Relaxed structures: Cd6SSe2Te3

In Cd6SSe2Te3, every Cd atom was replaced by Zn or Hg. Each began in the structure of Cd6SSe2Te3, and the atoms and the lattice relaxed within its symmetry.

Cd6SSe2Te3 (Pmm2), relaxed in N12 (VASP):
{"group": "Pmm2", "cell": {"a": 4.443, "b": 13.33, "c": 6.239}, "sites": [["Cd", "1b", 0, 0.5, 0.2176], ["Cd", "1c", 0.5, 0, 0.7702], ["Cd", "2g", 0, 0.1682, 0.2352], ["Cd", "2h", 0.5, 0.341, 0.7712], ["S", "1d", 0.5, 0.5, 0.002], ["Se", "2h", 0.5, 0.1699, 0.9987], ["Te", "1a", 0, 0, 0.5003], ["Te", "2g", 0, 0.337, 0.4997]]}

Cd6SSe2Te3 (Pmm2), relaxed in LDA (CP2K):
{"group": "Pmm2", "cell": {"a": 4.399, "b": 13.197, "c": 6.172}, "sites": [["Cd", "1b", 0, 0.5, 0.2166], ["Cd", "1c", 0.5, 0, 0.7718], ["Cd", "2g", 0, 0.168, 0.2344], ["Cd", "2h", 0.5, 0.3402, 0.7716], ["S", "1d", 0.5, 0.5, 0.0019], ["Se", "2h", 0.5, 0.1698, 0.9989], ["Te", "1a", 0, 0, 0.5008], ["Te", "2g", 0, 0.3369, 0.4996]]}

Zn6SSe2Te3 (Pmm2), relaxed in r2SCAN (our DFT code):
{"group": "Pmm2", "cell": {"a": 4.147, "b": 12.44, "c": 5.815}, "sites": [["S", "1d", 0.5, 0.5, 0.0011], ["Se", "2h", 0.5, 0.17, 0.9992], ["Te", "1a", 0, 0, 0.5006], ["Te", "2g", 0, 0.337, 0.4997], ["Zn", "1b", 0, 0.5, 0.2152], ["Zn", "1c", 0.5, 0, 0.7716], ["Zn", "2g", 0, 0.1681, 0.2337], ["Zn", "2h", 0.5, 0.3415, 0.7732]]}

Zn6SSe2Te3 (Pmm2), relaxed in LDA (CP2K):
{"group": "Pmm2", "cell": {"a": 4.088, "b": 12.262, "c": 5.728}, "sites": [["S", "1d", 0.5, 0.5, 0.0019], ["Se", "2h", 0.5, 0.1702, 0.9988], ["Te", "1a", 0, 0, 0.5005], ["Te", "2g", 0, 0.3372, 0.4998], ["Zn", "1b", 0, 0.5, 0.2141], ["Zn", "1c", 0.5, 0, 0.7722], ["Zn", "2g", 0, 0.1682, 0.2333], ["Zn", "2h", 0.5, 0.342, 0.7738]]}

Hg6SSe2Te3 (Pmm2), relaxed in N12 (VASP):
{"group": "Pmm2", "cell": {"a": 4.489, "b": 13.483, "c": 6.3}, "sites": [["Hg", "1b", 0, 0.5, 0.2237], ["Hg", "1c", 0.5, 0, 0.7687], ["Hg", "2g", 0, 0.1675, 0.2362], ["Hg", "2h", 0.5, 0.3419, 0.7688], ["S", "1d", 0.5, 0.5, 0.0028], ["Se", "2h", 0.5, 0.17, 0.9978], ["Te", "1a", 0, 0, 0.5001], ["Te", "2g", 0, 0.3361, 0.4997]]}

Hg6SSe2Te3 (Pmm2), relaxed in r2SCAN (our DFT code):
{"group": "Pmm2", "cell": {"a": 4.494, "b": 13.499, "c": 6.3}, "sites": [["Hg", "1b", 0, 0.5, 0.2221], ["Hg", "1c", 0.5, 0, 0.7708], ["Hg", "2g", 0, 0.1671, 0.2353], ["Hg", "2h", 0.5, 0.342, 0.7692], ["S", "1d", 0.5, 0.5, 0.0034], ["Se", "2h", 0.5, 0.1701, 0.9976], ["Te", "1a", 0, 0, 0.5006], ["Te", "2g", 0, 0.336, 0.4994]]}

Hg6SSe2Te3 (Pmm2), relaxed in LDA (CP2K):
{"group": "Pmm2", "cell": {"a": 4.423, "b": 13.277, "c": 6.203}, "sites": [["Hg", "1b", 0, 0.5, 0.2184], ["Hg", "1c", 0.5, 0, 0.7717], ["Hg", "2g", 0, 0.1676, 0.2347], ["Hg", "2h", 0.5, 0.3415, 0.7709], ["S", "1d", 0.5, 0.5, 0.0031], ["Se", "2h", 0.5, 0.1701, 0.998], ["Te", "1a", 0, 0, 0.5006], ["Te", "2g", 0, 0.3366, 0.4995]]}

Hg6SSe2Te3 (Pmm2), held on the lattice of Cd6SSe2Te3, relaxed in PBEsol (our DFT code):
{"group": "Pmm2", "cell": {"a": 4.426, "b": 13.278, "c": 6.209}, "sites": [["Hg", "1b", 0, 0.5, 0.2195], ["Hg", "1c", 0.5, 0, 0.7709], ["Hg", "2g", 0, 0.1675, 0.2356], ["Hg", "2h", 0.5, 0.3417, 0.7696], ["S", "1d", 0.5, 0.5, 0.0034], ["Se", "2h", 0.5, 0.1702, 0.9979], ["Te", "1a", 0, 0, 0.5008], ["Te", "2g", 0, 0.3364, 0.4995]]}

Hg6SSe2Te3 (Pmm2), held on the lattice of Cd6SSe2Te3, relaxed in r2SCAN (our DFT code):
{"group": "Pmm2", "cell": {"a": 4.469, "b": 13.411, "c": 6.266}, "sites": [["Hg", "1b", 0, 0.5, 0.221], ["Hg", "1c", 0.5, 0, 0.7713], ["Hg", "2g", 0, 0.1671, 0.2352], ["Hg", "2h", 0.5, 0.3419, 0.7692], ["S", "1d", 0.5, 0.5, 0.0037], ["Se", "2h", 0.5, 0.1702, 0.9977], ["Te", "1a", 0, 0, 0.501], ["Te", "2g", 0, 0.3361, 0.4994]]}

Hg6SSe2Te3 (Pmm2), held on the lattice of Cd6SSe2Te3, relaxed in LDA (CP2K):
{"group": "Pmm2", "cell": {"a": 4.399, "b": 13.198, "c": 6.172}, "sites": [["Hg", "1b", 0, 0.5, 0.2175], ["Hg", "1c", 0.5, 0, 0.7722], ["Hg", "2g", 0, 0.1676, 0.2346], ["Hg", "2h", 0.5, 0.3415, 0.7709], ["S", "1d", 0.5, 0.5, 0.0034], ["Se", "2h", 0.5, 0.1702, 0.998], ["Te", "1a", 0, 0, 0.5008], ["Te", "2g", 0, 0.3367, 0.4995]]}
